Relaxed structures: PdAg8

In PdAg8, every Pd atom was replaced by Ni, Cu or Pt. Each began in the structure of PdAg8, and the atoms and the lattice relaxed within its symmetry.

PdAg8 (I4/mmm), relaxed in r2SCAN (our DFT code) (doubtful: the k-mesh, or the interpolation on it, may be too coarse):
{"group": "I4/mmm", "cell": {"a": 8.683, "c": 4.049}, "sites": [["Ag", "8h", 0.1651, 0.1651, 0.5], ["Ag", "8i", 0, 0.3316, 0], ["Pd", "2a", 0, 0, 0]]}

PdAg8 (I4/mmm), relaxed in PBEsol (our DFT code) (doubtful: the k-mesh, or the interpolation on it, may be too coarse):
{"group": "I4/mmm", "cell": {"a": 8.569, "c": 4.011}, "sites": [["Ag", "8h", 0.1653, 0.1653, 0.5], ["Ag", "8i", 0, 0.3318, 0], ["Pd", "2a", 0, 0, 0]]}

PdAg8 (I4/mmm), relaxed in LDA (VASP) (doubtful: the k-mesh, or the interpolation on it, may be too coarse):
{"group": "I4/mmm", "cell": {"a": 8.464, "c": 3.969}, "sites": [["Ag", "8h", 0.1654, 0.1654, 0.5], ["Ag", "8i", 0, 0.3319, 0], ["Pd", "2a", 0, 0, 0]]}

PdAg8 (I4/mmm), relaxed in r2SCAN-L (VASP) (doubtful: the k-mesh, or the interpolation on it, may be too coarse):
{"group": "I4/mmm", "cell": {"a": 8.75, "c": 4.084}, "sites": [["Ag", "8h", 0.165, 0.165, 0.5], ["Ag", "8i", 0, 0.3315, 0], ["Pd", "2a", 0, 0, 0]]}

PdAg8 (I4/mmm), relaxed in r2SCAN+rVV10 (our DFT code) (doubtful: the k-mesh, or the interpolation on it, may be too coarse):
{"group": "I4/mmm", "cell": {"a": 8.625, "c": 4.023}, "sites": [["Ag", "8h", 0.1652, 0.1652, 0.5], ["Ag", "8i", 0, 0.3317, 0], ["Pd", "2a", 0, 0, 0]]}

PdAg8 (I4/mmm), relaxed in HSE06 (our DFT code) (doubtful: the k-mesh, or the interpolation on it, may be too coarse):
{"group": "I4/mmm", "cell": {"a": 8.758, "c": 4.071}, "sites": [["Ag", "8h", 0.1648, 0.1648, 0.5], ["Ag", "8i", 0, 0.3313, 0], ["Pd", "2a", 0, 0, 0]]}

PdAg8 (I4/mmm), relaxed in WC (SIESTA):
{"group": "I4/mmm", "cell": {"a": 8.577, "c": 4.06}, "sites": [["Ag", "8h", 0.1651, 0.1651, 0.5], ["Ag", "8i", 0, 0.3316, 0], ["Pd", "2a", 0, 0, 0]]}

NiAg8 (I4/mmm), relaxed in WC (SIESTA):
{"group": "I4/mmm", "cell": {"a": 8.53, "c": 4.001}, "sites": [["Ag", "8h", 0.1622, 0.1622, 0.5], ["Ag", "8i", 0, 0.3286, 0], ["Ni", "2a", 0, 0, 0]]}

CuAg8 (I4/mmm), relaxed in PBEsol (our DFT code) (doubtful: the k-mesh, or the interpolation on it, may be too coarse):
{"group": "I4/mmm", "cell": {"a": 8.504, "c": 4.01}, "sites": [["Ag", "8h", 0.1632, 0.1632, 0.5], ["Ag", "8i", 0, 0.3298, 0], ["Cu", "2a", 0, 0, 0]]}

CuAg8 (I4/mmm), relaxed in r2SCAN+rVV10 (our DFT code) (doubtful: the k-mesh, or the interpolation on it, may be too coarse):
{"group": "I4/mmm", "cell": {"a": 8.539, "c": 4.036}, "sites": [["Ag", "8h", 0.163, 0.163, 0.5], ["Ag", "8i", 0, 0.3296, 0], ["Cu", "2a", 0, 0, 0]]}

CuAg8 (I4/mmm), relaxed in HSE06 (our DFT code) (doubtful: the k-mesh, or the interpolation on it, may be too coarse):
{"group": "I4/mmm", "cell": {"a": 8.659, "c": 4.112}, "sites": [["Ag", "8h", 0.1633, 0.1633, 0.5], ["Ag", "8i", 0, 0.3298, 0], ["Cu", "2a", 0, 0, 0]]}

CuAg8 (I4/mmm), relaxed in WC (SIESTA):
{"group": "I4/mmm", "cell": {"a": 8.545, "c": 4.022}, "sites": [["Ag", "8h", 0.1631, 0.1631, 0.5], ["Ag", "8i", 0, 0.3296, 0], ["Cu", "2a", 0, 0, 0]]}

PtAg8 (I4/mmm), relaxed in r2SCAN (our DFT code) (doubtful: the k-mesh, or the interpolation on it, may be too coarse):
{"group": "I4/mmm", "cell": {"a": 8.67, "c": 4.062}, "sites": [["Ag", "8h", 0.165, 0.165, 0.5], ["Ag", "8i", 0, 0.3315, 0], ["Pt", "2a", 0, 0, 0]]}

PtAg8 (I4/mmm), relaxed in PBEsol (our DFT code) (doubtful: the k-mesh, or the interpolation on it, may be too coarse):
{"group": "I4/mmm", "cell": {"a": 8.563, "c": 4.024}, "sites": [["Ag", "8h", 0.1653, 0.1653, 0.5], ["Ag", "8i", 0, 0.3318, 0], ["Pt", "2a", 0, 0, 0]]}

PtAg8 (I4/mmm), relaxed in LDA (VASP) (doubtful: the k-mesh, or the interpolation on it, may be too coarse):
{"group": "I4/mmm", "cell": {"a": 8.465, "c": 3.983}, "sites": [["Ag", "8h", 0.1657, 0.1657, 0.5], ["Ag", "8i", 0, 0.3322, 0], ["Pt", "2a", 0, 0, 0]]}

PtAg8 (I4/mmm), relaxed in r2SCAN-L (VASP) (doubtful: the k-mesh, or the interpolation on it, may be too coarse):
{"group": "I4/mmm", "cell": {"a": 8.74, "c": 4.096}, "sites": [["Ag", "8h", 0.165, 0.165, 0.5], ["Ag", "8i", 0, 0.3315, 0], ["Pt", "2a", 0, 0, 0]]}

PtAg8 (I4/mmm), relaxed in r2SCAN+rVV10 (our DFT code) (doubtful: the k-mesh, or the interpolation on it, may be too coarse):
{"group": "I4/mmm", "cell": {"a": 8.614, "c": 4.036}, "sites": [["Ag", "8h", 0.1653, 0.1653, 0.5], ["Ag", "8i", 0, 0.3318, 0], ["Pt", "2a", 0, 0, 0]]}

PtAg8 (I4/mmm), relaxed in WC (SIESTA):
{"group": "I4/mmm", "cell": {"a": 8.577, "c": 4.068}, "sites": [["Ag", "8h", 0.1651, 0.1651, 0.5], ["Ag", "8i", 0, 0.3317, 0], ["Pt", "2a", 0, 0, 0]]}
